Crystal record: V3NbC3Si (Immm)

V3NbC3Si was modelled from Ta3NbC3Si (Immm; itself made from TaC by substitution) by replacing Ta by V.

How was it computed?
r2SCAN: meta-GGA DFT (VASP), gave the structure
PBE: plane-wave DFT (GPAW), relaxed for itself
PET-OMAD-S: machine-learned potential, relaxed for itself

Computing times, on virtual CPUs of a shared server
Method | k-points | One run
r2SCAN (VASP) | 11×11×11 | not given
PBE (GPAW) | 11×11×11 | 2.9 min on 6 CPUs
LAK (VASP) | 11×11×11 | not given
PET-OMAD-S | n/a | under 1 s on 1 CPU
One run is the wall time to compute the 8-atom cell from scratch, at fixed geometry with those k-points, plus any analysis of its bands, orbitals and charges, which differs between methods.

A machine-learned potential finds that this structure, once disturbed, distorts and gains at least 173 meV per atom. The density of states is a broadened average over interpolated bands, and can be 20% or more from the value at the Fermi level itself. The formation energy's elemental references include diamond-cubic C.

Where are the atoms?
The crystal is orthorhombic (Immm). Its primitive cell in JSON:
{"lattice_angstrom": [[-2.2292, -2.281, 4.3418], [2.2292, 2.281, 4.3418], [-2.2292, 2.281, -4.3418]], "species": ["C", "C", "C", "Si", "Nb", "V", "V", "V"], "fractional": [[0.0, 0.0, 0.0], [0.2442, 0.7442, 0.5], [0.7558, 0.2558, 0.5], [0.5, 0.5, 0.0], [0.5, 0.0, 0.5], [0.7706, 0.7706, 0.0], [0.2294, 0.2294, 0.0], [0.0, 0.5, 0.5]]}

What does the calculation predict?
Property | Method and value
Formation energy (eV/atom) | r2SCAN gives −0.078, PBE gives −0.015, PET-OMAD-S gives −0.075
Volume per atom (Å³) | r2SCAN gives 11.04, PBE gives 11.16, PET-OMAD-S gives 10.82
Bulk modulus (GPa) | PET-OMAD-S gives 230
Density of states at E_F (states/eV per atom) | r2SCAN gives 0.67, PBE gives 0.71

It has no band gap in r2SCAN, and the states at the Fermi level are mainly V d.

What is known of its stability?
At 0 K, PET-OMAD-S finds it unstable, with imaginary vibration at the zone centre (down to 105i cm⁻¹).